Relaxed structures from a DFT study of B on Mg's site in MgAl2O4 (Fd-3m)

They can include metastable forms and reference structures, such as a clean host or a free molecule. Learned potentials proposed many of the starting structures, and made any amorphous part.

A periodic cell (Al24BMg11O48, charge +1), relaxed in r2SCAN:
84
Lattice="-8.0847 -4.0424 4.0424 -4.0424 4.0424 8.0847 -4.0424 8.0847 -4.0424" pbc="T T T"
Al -3.999 6.046 -2.057
O -5.879 6.218 -1.957
O -4.098 6.232 -0.18
O -5.886 8.011 -0.174
Al -2.002 1.971 0.037
Al -8.092 4.088 0.029
Al -6.03 6.083 -0.027
O -3.921 1.902 0.112
O -10.198 4.124 0.103
O -6.162 4.178 0.084
O -7.946 5.977 0.081
Mg -7.105 1.01 1.032
B -11.114 5.046 1.01
Mg -7.067 9.088 1.006
O -3.928 0.101 1.915
O -10.198 1.861 1.926
O -2.134 1.905 1.914
O -12.023 4.13 1.927
O -7.957 4.162 1.901
O -10.196 5.973 1.921
O -6.161 5.976 1.877
Al -2.011 0.028 1.98
Al -4.048 2.016 2.017
Al -6.042 4.055 2.004
Al -8.093 6.035 1.97
O -5.957 2.143 2.118
O -4.139 3.94 2.107
O -8.248 7.916 2.09
O -8.159 -0.185 2.191
Mg -5.072 -1.01 3.031
Mg -9.107 3.06 3.017
Mg -5.035 7.054 3.027
O -4.149 2.132 3.926
O -5.947 3.954 3.916
O -8.255 6.13 3.868
O -10.033 7.916 3.876
O -9.93 -0.185 3.962
Al -6.066 2.046 4.035
Al -4.033 4.041 4.023
Al -12.093 4.088 4.032
Al -10.151 6.037 4.04
Al -8.096 8.039 4.025
O -7.986 -2.126 4.137
Al -8.048 -0.002 4.073
O -6.172 0.13 4.144
O -7.982 1.923 4.14
O -7.981 9.946 4.143
O -10.221 4.164 4.166
O -12.04 5.977 4.179
O -6.175 8.152 4.159
Mg -11.089 1.008 5.018
Mg -7.072 5.061 5.05
Mg -11.116 9.089 5.057
O -7.978 0.129 5.95
O -6.172 1.922 5.95
O -3.93 4.138 5.942
O -7.963 8.149 5.949
Al -6.099 0.005 6.024
O -12.039 4.179 5.961
O -10.246 5.975 5.965
Al -8.086 2.046 6.057
Al -10.119 4.054 6.082
Al -12.152 6.083 6.095
Al -6.043 8.029 6.078
O -10.004 2.143 6.164
O -8.207 3.954 6.176
O -5.889 6.117 6.232
O -14.082 6.219 6.242
O -12.297 8.011 6.236
Mg -9.089 -1.011 7.051
Mg -5.039 3.034 7.082
Mg -9.095 7.054 7.091
O -8.195 2.131 7.973
O -10.015 3.94 7.984
O -12.303 6.233 8.024
Al -10.104 2.017 8.072
Al -8.098 4.04 8.09
Al -14.183 6.056 8.125
O -10.207 0.101 8.192
O -12.01 1.904 8.2
O -6.178 4.137 8.192
O -10.208 1.905 9.987
Al -10.142 0.027 10.105
Al -12.084 1.972 10.117

A periodic cell (Al24BMg11O48, charge -1), relaxed in r2SCAN:
84
Lattice="-8.0847 -4.0424 4.0424 -4.0424 4.0424 8.0847 -4.0424 8.0847 -4.0424" pbc="T T T"
Al -4.012 6.063 -2.059
O -5.921 6.195 -1.935
O -4.121 6.231 -0.167
O -5.914 8.009 -0.17
Al -2.034 1.955 0.019
O -10.111 4.011 -0.031
Al -8.136 4.099 0.027
Al -6.052 6.089 -0.015
O -3.978 1.918 0.118
O -6.185 4.179 0.09
O -7.954 5.99 0.101
B -11.789 4.477 0.413
Mg -7.123 1.002 1.032
Mg -7.067 9.111 0.989
O -3.999 0.096 1.938
O -10.184 1.888 1.941
O -2.163 1.887 1.899
O -7.963 4.18 1.911
O -6.156 5.971 1.883
Al -2.052 -0.004 1.973
Al -4.08 2.004 2.009
O -12.148 4.047 1.975
Al -6.073 4.056 2
Al -8.112 6.085 2.022
Al -10.068 -0.031 2.059
O -5.983 2.139 2.12
O -4.158 3.938 2.083
Al -10.067 8.093 2.06
O -8.15 -0.186 2.207
O -9.943 6.242 2.181
O -8.133 7.99 2.153
Mg -9.1 3.078 3.022
Mg -5.045 7.076 3.011
Mg -5.12 -1.044 3.069
O -4.154 2.129 3.893
O -5.956 3.943 3.897
O -9.932 -0.18 3.979
Al -4.031 4.039 3.973
Al -12.095 4.107 3.988
Al -10.099 6.085 4.011
O -8.149 6.166 3.973
O -9.968 7.99 3.99
O -8.083 -2.079 4.075
Al -8.027 -0.037 4.11
Al -6.058 2.042 4.066
Al -8.044 8.033 4.076
O -6.152 0.144 4.184
O -7.975 1.92 4.157
O -10.214 4.178 4.156
O -12.021 5.99 4.166
O -6.104 8.159 4.205
O -7.947 9.852 4.171
Mg -11.104 1.011 5.002
Mg -7.046 5.022 5.083
Mg -11.135 9.111 5.054
O -3.937 4.118 5.795
O -12.035 4.174 5.934
O -7.947 0.145 5.983
O -6.142 1.96 5.988
O -10.237 5.966 5.963
O -7.923 8.16 6.018
Al -8.065 2.041 6.074
O -10.012 2.137 6.147
Al -10.129 4.052 6.051
Al -12.135 6.087 6.071
O -8.235 3.943 6.172
O -5.908 6.123 6.225
O -14.05 6.185 6.197
O -12.281 8.004 6.205
Mg -9.067 -1.042 7.012
Mg -9.119 7.076 7.077
Mg -4.936 3.127 7.194
O -8.239 2.13 7.978
O -10.049 3.934 7.97
O -12.272 6.215 8
O -10.193 0.095 8.139
Al -10.123 2 8.056
Al -8.166 4.04 8.097
Al -14.171 6.07 8.11
O -12.013 1.915 8.161
O -6.346 4.121 8.189
O -10.232 1.884 9.977
Al -10.15 -0.008 10.099
Al -12.111 1.947 10.111

A periodic cell (Al24BMg11O48, atomic moments summing to 0.6 μB), relaxed in r2SCAN:
84
Lattice="-8.0847 -4.0424 4.0424 -4.0424 4.0424 8.0847 -4.0424 8.0847 -4.0424" pbc="T T T"
Al -4.013 6.047 -2.049
O -5.915 6.197 -1.929
O -4.108 6.245 -0.169
O -5.889 8.017 -0.18
Al -2.029 1.955 0.016
O -10.262 4.026 -0.004
Al -8.091 4.104 0.036
Al -6.047 6.091 -0.014
O -3.952 1.906 0.111
O -6.169 4.181 0.09
O -7.957 5.987 0.099
B -11.638 4.515 0.487
Mg -7.119 1.01 1.031
Mg -7.056 9.107 0.988
O -3.97 0.091 1.924
O -10.188 1.883 1.94
O -2.149 1.884 1.897
O -12.133 4.024 1.864
O -7.968 4.183 1.905
O -6.157 5.975 1.88
Al -2.047 -0.002 1.974
Al -4.067 2.007 2.008
Al -6.064 4.059 2.006
Al -8.115 6.089 2.024
Al -10.084 8.079 2.044
Al -10.074 -0.036 2.053
O -5.973 2.141 2.118
O -4.151 3.937 2.091
O -8.147 7.998 2.148
O -8.15 -0.191 2.208
O -9.955 6.232 2.173
Mg -9.109 3.085 3.019
Mg -5.05 7.067 3.022
Mg -5.109 -1.036 3.053
O -4.152 2.127 3.902
O -5.951 3.944 3.905
O -8.091 -2.206 4.035
O -9.92 -0.191 3.977
Al -4.037 4.035 3.993
Al -12.093 4.103 4.039
Al -10.105 6.088 4.013
O -8.162 6.177 3.967
O -9.98 7.998 3.981
Al -8.036 0.015 4.091
O -7.981 1.931 4.147
Al -6.061 2.039 4.052
Al -8.063 8.05 4.066
O -6.166 0.133 4.167
O -10.223 4.182 4.161
O -12.03 5.987 4.171
O -6.121 8.17 4.196
O -7.96 9.903 4.167
Mg -11.097 1.009 5.009
Mg -7.055 5.034 5.073
Mg -11.14 9.106 5.072
O -3.946 4.116 5.86
O -7.961 0.133 5.961
O -6.159 1.94 5.968
O -12.038 4.181 5.959
O -10.247 5.976 5.971
O -7.932 8.17 6.007
Al -8.075 2.039 6.067
Al -10.122 4.059 6.064
Al -12.141 6.091 6.082
O -10.01 2.141 6.155
O -8.222 3.944 6.177
O -5.91 6.131 6.217
O -14.057 6.198 6.213
O -12.308 8.017 6.239
Mg -9.074 -1.036 7.018
Mg -4.996 3.055 7.131
Mg -9.106 7.068 7.079
O -8.225 2.127 7.976
O -10.037 3.937 7.976
O -12.298 6.246 8.02
Al -10.12 2.007 8.06
Al -8.134 4.035 8.092
Al -14.177 6.046 8.115
O -10.203 0.091 8.157
O -12.017 1.906 8.175
O -6.267 4.115 8.181
O -10.23 1.884 9.979
Al -10.154 -0.003 10.079
Al -12.112 1.955 10.098

A periodic cell (Al24BMg11O48, charge +1), relaxed in r2SCAN:
84
Lattice="-8.0847 -4.0424 4.0424 -4.0424 4.0424 8.0847 -4.0424 8.0847 -4.0424" pbc="T T T"
Al -3.992 6.027 -2.056
O -5.877 6.214 -1.944
O -4.081 6.253 -0.181
O -5.862 8.018 -0.187
Al -2.023 1.952 0.018
O -10.305 4.063 0.042
Al -8.01 4.089 0.023
Al -6.02 6.091 -0.021
O -3.924 1.891 0.105
O -6.126 4.18 0.08
O -7.937 5.973 0.081
B -11.37 4.765 0.738
Mg -7.098 1.004 1.029
Mg -7.041 9.1 0.993
O -12.065 4.064 1.804
O -3.939 0.088 1.91
O -10.181 1.872 1.927
O -2.125 1.883 1.892
O -7.949 4.175 1.886
O -6.142 5.974 1.87
Al -2.039 0.006 1.971
Al -4.048 2.008 2.007
Al -6.035 4.059 2.007
Al -8.104 6.071 1.999
Al -10.104 8.055 2.005
O -5.952 2.14 2.112
O -4.129 3.932 2.095
O -10.002 6.16 2.106
O -8.172 7.976 2.119
O -8.142 -0.199 2.203
Mg -5.082 -1.03 3.036
Mg -9.104 3.09 3.004
Mg -5.038 7.05 3.031
O -4.139 2.12 3.908
O -5.935 3.942 3.908
O -8.18 6.163 3.93
O -9.99 7.974 3.936
O -9.905 -0.2 3.968
Al -6.05 2.035 4.033
Al -4.025 4.025 4.006
Al -10.11 6.071 4.005
Al -8.071 8.05 4.037
O -8.036 -2.278 4.068
Al -8.044 0.075 4.064
O -6.176 0.12 4.138
O -7.979 1.947 4.13
Al -12.086 4.092 4.097
O -7.958 9.945 4.149
O -10.222 4.175 4.16
O -12.028 5.975 4.171
O -6.133 8.163 4.179
Mg -11.08 1.005 5.009
Mg -7.051 5.042 5.058
Mg -11.115 9.101 5.067
O -7.97 0.119 5.931
O -6.174 1.909 5.934
O -3.932 4.109 5.915
O -12.029 4.179 5.983
O -10.238 5.975 5.966
O -7.93 8.161 5.974
Al -8.076 2.035 6.058
Al -10.102 4.06 6.075
Al -12.13 6.09 6.087
O -9.997 2.141 6.155
O -8.201 3.942 6.174
O -5.883 6.116 6.225
O -14.052 6.212 6.231
O -12.294 8.018 6.247
Mg -9.072 -1.029 7.026
Mg -5.046 2.991 7.063
Mg -9.078 7.052 7.071
O -8.2 2.12 7.969
O -10.013 3.932 7.98
O -12.288 6.251 8.026
Al -10.101 2.008 8.061
Al -8.102 4.025 8.084
Al -14.164 6.031 8.116
O -10.198 0.087 8.169
O -12.004 1.89 8.185
O -6.193 4.109 8.175
O -10.216 1.881 9.982
Al -10.136 0.004 10.069
Al -12.091 1.952 10.087
Al -14.111 3.99 10.125

A periodic cell (Al24BMg11O48, charge +1), relaxed in r2SCAN:
84
Lattice="-8.0847 -4.0424 4.0424 -4.0424 4.0424 8.0847 -4.0424 8.0847 -4.0424" pbc="T T T"
Al -4.004 6.035 -2.055
O -5.886 6.219 -1.951
O -4.102 6.244 -0.181
O -5.885 8.017 -0.183
Al -2.033 1.961 0.029
Al -8.064 4.092 0.027
Al -6.039 6.088 -0.022
O -3.938 1.895 0.107
O -10.267 4.108 0.081
O -6.158 4.18 0.081
O -7.955 5.977 0.081
B -11.272 4.891 0.855
Mg -7.116 1.006 1.031
Mg -7.063 9.096 1.001
O -3.948 0.092 1.911
O -10.197 1.867 1.931
O -2.147 1.894 1.904
O -12.045 4.109 1.859
O -7.967 4.169 1.894
O -6.166 5.974 1.873
Al -2.042 0.017 1.975
Al -4.065 2.011 2.012
Al -6.053 4.058 2.006
O -10.085 6.093 2.043
Al -8.123 6.056 1.988
O -5.969 2.14 2.115
O -4.148 3.935 2.099
O -8.211 7.953 2.112
O -8.16 -0.198 2.199
Mg -5.09 -1.023 3.033
Mg -9.113 3.072 3.015
Mg -5.05 7.051 3.026
O -4.156 2.124 3.917
O -5.954 3.945 3.913
O -8.22 6.15 3.908
O -10.015 7.953 3.917
O -9.929 -0.198 3.968
Al -6.071 2.035 4.037
Al -4.043 4.03 4.013
Al -10.139 6.056 4.004
Al -8.092 8.044 4.035
O -8.009 -2.197 4.119
Al -8.054 0.023 4.074
O -6.184 0.12 4.144
O -7.992 1.926 4.136
Al -12.1 4.091 4.064
O -10.234 4.169 4.161
O -12.046 5.976 4.174
O -6.159 8.157 4.175
O -7.977 9.949 4.151
Mg -11.097 1.006 5.012
Mg -7.071 5.051 5.057
Mg -11.126 9.096 5.064
O -7.984 0.119 5.944
O -6.185 1.909 5.943
O -3.945 4.123 5.931
Al -6.087 -0.031 6.041
O -12.047 4.18 5.97
O -10.255 5.973 5.962
O -7.954 8.158 5.968
Al -8.092 2.035 6.057
Al -10.121 4.058 6.075
Al -12.15 6.089 6.089
Al -6.043 8.031 6.085
O -10.013 2.14 6.158
O -8.215 3.945 6.174
O -5.895 6.114 6.233
O -14.079 6.219 6.242
O -12.311 8.017 6.243
Mg -9.095 -1.023 7.038
Mg -5.054 3.007 7.074
Mg -9.102 7.051 7.077
O -8.211 2.124 7.972
O -10.028 3.935 7.981
O -12.309 6.245 8.026
Al -10.116 2.011 8.062
Al -8.114 4.03 8.085
Al -14.183 6.035 8.124
O -10.217 0.092 8.18
O -12.021 1.895 8.191
O -6.196 4.123 8.183
O -10.224 1.894 9.981
Al -10.152 0.017 10.086
Al -12.099 1.961 10.095

A periodic cell (Al24BMg11O48, charge -1), relaxed in r2SCAN:
84
Lattice="-8.0847 -4.0424 4.0424 -4.0424 4.0424 8.0847 -4.0424 8.0847 -4.0424" pbc="T T T"
Al -4.018 6.051 -2.111
O -5.919 6.22 -1.988
O -9.911 3.907 -0.162
O -4.125 6.255 -0.23
O -5.942 8.012 -0.194
Al -2.124 1.997 0.003
Al -8.088 4.062 -0.04
Al -6.055 6.096 -0.05
O -4.03 1.93 0.096
O -6.157 4.189 0.06
O -7.939 5.981 0.055
B -12.042 4.59 0.535
Mg -7.113 0.976 1.03
Mg -7.078 9.119 0.964
O -4.047 0.101 1.922
O -10.193 1.9 1.898
O -2.23 1.912 1.892
O -7.949 4.176 1.87
O -6.148 5.978 1.85
Al -2.136 0.012 1.971
Al -4.12 2.019 1.999
Al -6.078 4.067 1.984
O -12.24 4.176 1.968
Al -8.114 6.077 1.97
Al -10.078 8.09 2.031
O -6.004 2.147 2.113
O -4.175 3.949 2.08
O -9.945 6.239 2.135
O -8.142 7.988 2.107
O -8.166 -0.197 2.21
Mg -9.1 3.086 2.972
Mg -5.041 7.082 2.988
Mg -5.14 -1.056 3.071
O -9.986 -0.149 3.949
O -4.181 2.134 3.885
O -5.967 3.951 3.891
O -8.149 6.17 3.923
O -9.957 7.993 3.945
Al -4.041 4.04 3.981
Al -12.116 4.124 3.96
Al -10.099 6.08 3.966
Al -8.037 8.046 4.019
O -8.205 -2.045 4.145
Al -8.076 -0.006 4.105
O -7.999 1.93 4.138
Al -6.081 2.05 4.053
O -10.227 4.171 4.099
O -12.017 5.991 4.125
O -7.928 9.878 4.122
O -6.189 0.142 4.166
O -6.103 8.161 4.177
Mg -11.143 1.036 4.985
Mg -11.12 9.121 4.997
Mg -7.067 5.033 5.057
O -3.932 4.115 5.816
O -12.033 4.156 5.882
O -10.218 5.944 5.905
O -7.971 0.154 5.972
O -6.16 1.962 5.972
Al -10.138 4.042 6.007
Al -12.115 6.078 6.025
O -7.937 8.17 5.967
Al -8.084 2.045 6.058
O -10.028 2.135 6.129
O -8.249 3.942 6.146
O -14.017 6.153 6.133
O -12.206 7.979 6.121
Al -14.152 8.064 6.056
O -5.933 6.128 6.214
Mg -9.091 -1.04 6.998
Mg -9.14 7.081 7.02
Mg -4.946 3.137 7.183
O -10.067 3.922 7.941
O -12.196 6.152 7.94
Al -10.139 1.995 8.047
O -8.254 2.138 7.957
O -10.208 0.099 8.129
Al -8.201 4.045 8.072
Al -14.124 6.088 8.058
O -12.031 1.914 8.159
O -6.383 4.145 8.172
O -10.247 1.884 9.976
Al -12.128 1.935 10.106
Al -14.123 4.021 10.11

A periodic cell (Al24BMg11O48, charge -1), relaxed in r2SCAN:
84
Lattice="-8.0847 -4.0424 4.0424 -4.0424 4.0424 8.0847 -4.0424 8.0847 -4.0424" pbc="T T T"
Al -4.024 6.109 -2.07
O -5.937 6.186 -1.95
O -9.955 3.958 -0.173
O -4.13 6.179 -0.14
O -5.948 7.979 -0.116
Al -1.975 2.031 -0.026
Al -8.064 4.044 -0.025
Al -6.028 6.073 -0.047
O -3.914 1.914 0.101
O -6.117 4.178 0.06
O -7.942 5.957 0.094
Mg -7.063 1.039 1.005
Mg -7.077 9.094 0.997
B -10.344 4.805 1.76
O -3.919 0.105 1.912
O -10.231 1.854 1.857
O -2.13 1.928 1.897
O -7.809 4.141 1.875
O -6.107 5.982 1.879
O -10.187 6.151 1.933
Al -1.987 0.031 1.994
Al -4.011 2.018 2.009
Al -5.982 4.051 1.976
Al -7.98 6.034 1.974
O -8.213 -0.087 2.059
O -5.905 2.144 2.095
O -4.107 3.946 2.109
O -12.252 3.965 2.135
O -8.246 7.922 2.062
Mg -9.196 3.167 2.891
Mg -5.068 -1.02 3.04
Mg -5.023 7.084 3.039
O -8.25 6.135 3.84
O -10.027 7.927 3.844
O -8.23 -1.845 3.859
O -10.03 -0.087 3.876
O -4.14 2.143 3.918
O -5.916 3.957 3.9
Al -8.111 0.009 3.98
Al -6.077 2.06 3.996
Al -12.116 4.043 4.03
Al -4.007 4.052 4.028
Al -8.104 8.092 3.986
O -6.184 0.164 4.101
O -8.001 1.972 4.087
O -11.999 5.957 4.15
Al -10.119 6.037 4.105
O -6.213 8.185 4.079
O -7.995 9.991 4.095
O -10.215 4.142 4.278
Mg -11.085 1.039 5.026
Mg -7.088 5.041 5
Mg -11.092 9.096 5.014
O -7.993 0.166 5.903
O -6.167 1.946 5.922
O -3.915 4.166 5.914
O -8.009 8.186 5.877
Al -6.108 0.039 5.983
Al -8.093 2.061 6.012
O -12.027 4.177 5.973
O -10.209 5.982 5.98
Al -6.082 8.075 6.006
Al -10.112 4.053 6.107
Al -12.135 6.074 6.06
O -14.038 6.182 6.149
O -5.982 6.179 6.108
O -12.204 7.979 6.14
O -9.993 2.145 6.183
O -8.188 3.957 6.172
Mg -9.049 -1.021 7.022
Mg -5.027 3.095 7.061
Mg -9.05 7.084 7.065
O -8.172 2.142 7.949
O -9.981 3.947 7.983
O -12.228 6.179 7.957
Al -10.081 2.019 8.077
Al -8.063 4.051 8.082
Al -14.16 6.109 8.063
O -10.177 0.106 8.169
O -11.988 1.915 8.174
O -6.175 4.165 8.175
O -10.191 1.929 9.959
Al -10.095 0.029 10.099
Al -12.114 2.03 10.115

A periodic cell (Al52BMg25O104, charge +1), relaxed in r2SCAN:
182
Lattice="12.1271 4.0424 0 4.0424 0 12.1271 0 -12.1271 4.0424" pbc="T T T"
Al 6.075 2.021 0.017
Mg 9.124 1.019 1.012
O 10.038 -2.178 1.945
O 1.908 -2.141 1.904
O 4.169 0.099 1.914
O 12.243 0.103 1.913
Al 2.029 -4.061 2.027
Al 8.114 -2.038 2.044
Al 6.094 0.001 2.037
Al 12.157 2.002 1.975
O 3.933 -4.156 2.132
O 6.201 -1.915 2.137
O 8.016 -0.115 2.137
O 10.279 2.186 2.096
Mg 7.063 -5.062 3.042
Mg 3.015 -0.995 3.018
Mg 11.131 -1.009 3.034
O 6.17 -8.199 3.943
O 3.939 -5.95 3.942
O 2.132 -4.147 3.936
O 8.011 -1.917 3.944
O 6.207 -0.109 3.937
O 12.067 2.213 3.856
Al 8.064 -8.091 4.043
O 10.308 -4.237 3.983
Al 4.05 -4.035 4.044
Al 6.078 -2.021 4.047
Al 8.118 0.007 4.039
Al 10.137 2.044 4.02
O 9.966 -7.999 4.138
O 12.163 -6.318 4.071
Al 2.041 -6.056 4.065
Al 10.096 -6.117 4.072
Al 12.17 -3.98 4.086
O 4.156 -2.121 4.142
O 10.038 0.141 4.14
O 8.236 1.935 4.13
O 4.161 -10.235 4.159
O 1.909 -7.975 4.161
O 8.197 -6.174 4.159
O 5.962 -3.927 4.157
O 12.244 -2.116 4.165
O 1.905 0.11 4.159
B 0.727 -11.417 4.765
Mg 5.063 1.007 5.045
Mg 13.136 1.035 5.036
Mg 5.052 -7.074 5.067
Mg 9.132 -3.058 5.056
O 12.164 -8.063 5.832
O 8.227 0.127 5.94
O 10.034 1.939 5.927
O 5.956 -10.228 5.959
Al 10.089 -8.064 6.021
O 8.194 -7.974 5.96
O 1.914 -6.183 5.963
O 9.998 -6.182 5.952
O 4.156 -3.929 5.953
O 12.236 -3.929 5.958
O 5.962 -2.125 5.953
Al 4.005 -10.118 6.067
Al 2.022 -8.131 6.069
Al 8.077 -6.058 6.075
Al 6.067 -4.034 6.071
Al 4.044 -2.024 6.055
Al 12.143 -2.009 6.087
Al 10.127 0.014 6.064
O 2.117 -10.02 6.161
O 3.937 -8.203 6.175
O 6.179 -5.945 6.182
O 7.987 -4.146 6.185
O 2.13 -1.907 6.173
O 10.224 -1.902 6.178
O 3.938 -0.111 6.168
O 12.028 -0.095 6.178
Mg 7.065 -9.098 7.072
Mg 3.039 -5.058 7.075
Mg 11.127 -5.061 7.073
Mg 7.095 -1.003 7.052
O 10.302 -8.15 7.9
Al 2.02 -10.11 8.047
O 3.936 -10.004 7.978
O 2.131 -8.201 7.98
O 7.986 -5.948 7.986
O 6.182 -4.143 7.989
O 3.938 -1.919 7.969
O 12.014 -1.906 7.99
O 10.212 -0.098 7.984
Al 4.046 -8.093 8.082
Al 12.166 -8.047 8.149
Al 6.066 -6.063 8.093
Al 8.086 -4.033 8.102
Al 10.104 -2.008 8.099
Al 4.046 -0.014 8.062
Al 12.133 0.002 8.098
Al 14.154 2.01 8.087
O 5.962 -7.975 8.194
O 4.158 -6.178 8.198
O 12.234 -6.175 8.207
O 9.998 -3.921 8.214
O 8.186 -2.106 8.226
O 5.967 0.102 8.186
O 14.044 0.099 8.202
O 12.244 1.905 8.208
Mg 9.128 -7.077 9.082
Mg 5.053 -3.027 9.112
Mg 13.145 -3.037 9.098
Mg 9.077 1.001 9.127
O 4.164 -7.987 9.995
O 12.235 -7.972 10.019
O 5.962 -6.181 10
O 14.036 -6.177 9.996
O 8.185 -3.908 10.027
O 9.976 -2.108 10.03
O 4.143 0.079 9.961
O 12.245 0.098 10.008
O 14.042 1.894 10.001
Al 2.03 -12.12 10.117
Al 8.11 -10.094 10.095
Al 6.076 -8.088 10.099
Al 4.051 -6.084 10.107
Al 12.138 -6.049 10.126
Al 10.107 -4.032 10.13
Al 8.067 -2.005 10.133
Al 6.026 0.013 10.085
Al 14.155 -0.019 10.113
Al 12.131 2.011 10.116
O 6.196 -10.001 10.202
O 7.997 -8.193 10.211
O 10.221 -5.947 10.23
O 3.941 -4.174 10.224
O 12.022 -4.142 10.24
O 14.267 -1.933 10.234
O 10.218 2.118 10.231
O 6.143 -1.864 10.273
O 7.904 -0.075 10.303
Mg 3.043 -9.109 11.102
Mg 11.124 -9.096 11.147
Mg 7.079 -5.072 11.124
Mg 11.155 -1.03 11.14
Mg 15.151 3.013 11.106
O 7.99 -10.006 12.011
O 6.183 -8.21 12.014
O 14.263 -8.198 12.021
O 3.948 -5.987 12.035
O 12.024 -5.955 12.04
O 10.216 -4.144 12.043
O 14.267 -0.139 12.035
O 12.022 2.126 12.029
Al 6.079 -10.114 12.107
Al 8.092 -8.092 12.134
Al 10.105 -6.065 12.144
Al 4.046 -4.081 12.127
Al 14.171 -2.051 12.145
O 7.903 -1.839 12.067
O 4.163 -10.224 12.232
Al 12.14 -4.056 12.155
O 5.959 -3.946 12.24
O 4.137 -2.174 12.218
Al 6.021 -2.048 12.152
O 5.835 0.019 12.161
Al 8.153 0.025 12.172
O 10.025 0.097 12.247
O 9.997 -7.978 12.25
O 8.196 -6.183 12.251
O 14.071 -3.971 12.274
O 12.267 -2.157 12.269
Mg 9.08 -3.009 13.149
Mg 5.064 -7.117 13.165
Mg 13.153 -7.081 13.159
O 5.956 -10.235 14.032
Al 4.076 -10.164 14.133
O 8.185 -7.994 14.052
O 9.993 -6.185 14.051
O 12.276 -3.963 14.077
Al 10.099 -8.096 14.157
Al 8.085 -6.076 14.16
Al 14.18 -4.083 14.176
O 3.988 -8.285 14.348
O 12.015 -8.201 14.264
O 6.171 -5.965 14.274
O 14.324 -6.002 14.32
Mg 7.059 -9.123 15.187

A periodic cell (Al24BMg11O48, charge +1), relaxed in HSE06:
84
Lattice="-8.0847 -4.0424 4.0424 -4.0424 4.0424 8.0847 -4.0424 8.0847 -4.0424" pbc="T T T"
Al -3.991 6.027 -2.057
O -5.877 6.212 -1.938
O -4.077 6.261 -0.18
O -5.857 8.023 -0.188
Al -2.026 1.944 0.015
O -10.353 4.045 0.024
Al -7.984 4.094 0.023
Al -6.015 6.098 -0.019
O -3.925 1.889 0.105
O -6.117 4.184 0.081
O -7.932 5.975 0.085
B -11.441 4.69 0.667
Mg -7.099 1.005 1.03
Mg -7.037 9.108 0.99
O -12.083 4.043 1.754
O -3.943 0.083 1.913
O -10.179 1.877 1.929
O -2.128 1.876 1.889
O -7.945 4.184 1.885
O -6.136 5.976 1.869
Al -10.067 -0.05 2.043
Al -2.044 0.001 1.967
Al -4.049 2.004 2.006
Al -6.03 4.063 2.01
Al -8.103 6.085 2.01
Al -10.093 8.055 2.016
O -5.952 2.142 2.11
O -4.126 3.931 2.095
O -9.967 6.198 2.141
O -8.154 7.991 2.126
O -8.14 -0.202 2.208
Mg -5.089 -1.037 3.043
Mg -9.11 3.104 2.999
Mg -5.039 7.052 3.035
O -4.139 2.119 3.904
O -5.932 3.943 3.906
O -8.161 6.172 3.947
O -9.9 -0.203 3.969
Al -6.048 2.038 4.031
Al -4.022 4.023 4.001
Al -10.099 6.085 4.003
O -9.982 7.992 3.955
Al -8.067 8.052 4.042
O -8.058 -2.331 4.051
Al -8.045 0.099 4.063
O -6.18 0.123 4.141
O -7.98 1.956 4.129
Al -12.088 4.094 4.123
O -7.958 9.938 4.15
O -10.226 4.184 4.165
O -12.023 5.975 4.176
O -6.125 8.166 4.185
Mg -11.079 1.004 5.008
Mg -7.045 5.038 5.062
Mg -11.118 9.107 5.072
O -7.968 0.124 5.929
O -6.178 1.91 5.931
O -3.937 4.1 5.902
O -12.027 4.184 5.99
O -10.239 5.975 5.972
O -7.924 8.165 5.984
Al -8.078 2.038 6.061
Al -10.098 4.063 6.079
Al -12.127 6.098 6.093
O -9.999 2.141 6.155
O -8.202 3.943 6.175
O -5.883 6.118 6.225
O -14.047 6.213 6.231
O -12.297 8.023 6.254
Mg -9.065 -1.038 7.019
Mg -5.048 2.984 7.06
Mg -9.073 7.051 7.069
O -8.205 2.118 7.97
O -10.014 3.93 7.983
O -12.288 6.261 8.031
Al -10.103 2.004 8.059
Al -8.108 4.023 8.085
Al -14.165 6.027 8.118
O -10.195 0.083 8.163
O -12.003 1.89 8.182
O -6.206 4.1 8.171
O -10.22 1.877 9.982
Al -10.141 0.001 10.062
Al -12.092 1.945 10.08
